Crystal record: Ru2IrCo (P2/m)

The starting structure is that of Ir (Fm-3m), with 1/2 of the Ir replaced by Ru and 1/4 of the Ir replaced by Co in one ordered arrangement.

Quantum ESPRESSO relaxed the cell in PBEsol, with GBRV 1.5 ultrasoft PBEsol pseudopotentials, cutoffs of 45 Ry for the orbitals and 360 Ry for the density, and Gaussian smearing of 0.1 eV. That geometry also served for PW91 (VASP). A copy was also relaxed with the machine-learned potential SevenNet-l3i5.

Computing times, on virtual CPUs of a shared server
Method | k-points | One run
PBEsol (Quantum ESPRESSO) | 9×14×9 | 3.7 min on 16 CPUs
PW91 (VASP) | 9×14×9 | not given
LAK (VASP) | 9×14×9 | not given
SevenNet-l3i5 | n/a | under 1 s on 1 CPU
One run is the wall time to compute the 4-atom cell from scratch, at fixed geometry with those k-points, plus any analysis of its bands, orbitals and charges, which differs between methods.

The density of states is a broadened average over interpolated bands, and can be 20% or more from the value at the Fermi level itself. The Fermi velocity is from interpolated bands, which at times puts it 10 to 20% too low. The spins were started parallel, and another order may lie lower.

Formation energy (eV/atom): PBEsol gives 0.109, SevenNet-l3i5 gives 0.126
Spin moment per atom (μB): PBEsol gives 0.10, PW91 gives 0.00
Volume per atom (Å³): PBEsol gives 12.79, SevenNet-l3i5 gives 13.43
Bulk modulus (GPa): SevenNet-l3i5 gives 294
Density of states at E_F (states/eV per atom): PBEsol gives 1.09, PW91 gives 1.13
Mean Fermi velocity (10⁵ m/s): PBEsol gives 4.7, PW91 gives 4.6

It has no band gap in PBEsol, and the states at the Fermi level are mainly Ru d and Co d.

At 0 K, SevenNet-l3i5 finds no imaginary vibration in a supercell of 64 atoms. In PBEsol it is unstable against its elements.

data_Ru2IrCo
_symmetry_space_group_name_H-M 'P2/m'
_symmetry_Int_Tables_number 10
_cell_length_a 4.513
_cell_length_b 2.638
_cell_length_c 4.55
_cell_angle_alpha 90
_cell_angle_beta 109.23
_cell_angle_gamma 90
loop_
_atom_site_label
_atom_site_fract_x
_atom_site_fract_y
_atom_site_fract_z
Co1 0.5 0.5 0
Ru1 0 0.5 0.5
Ru2 0.5 0 0.5
Ir1 0 0 0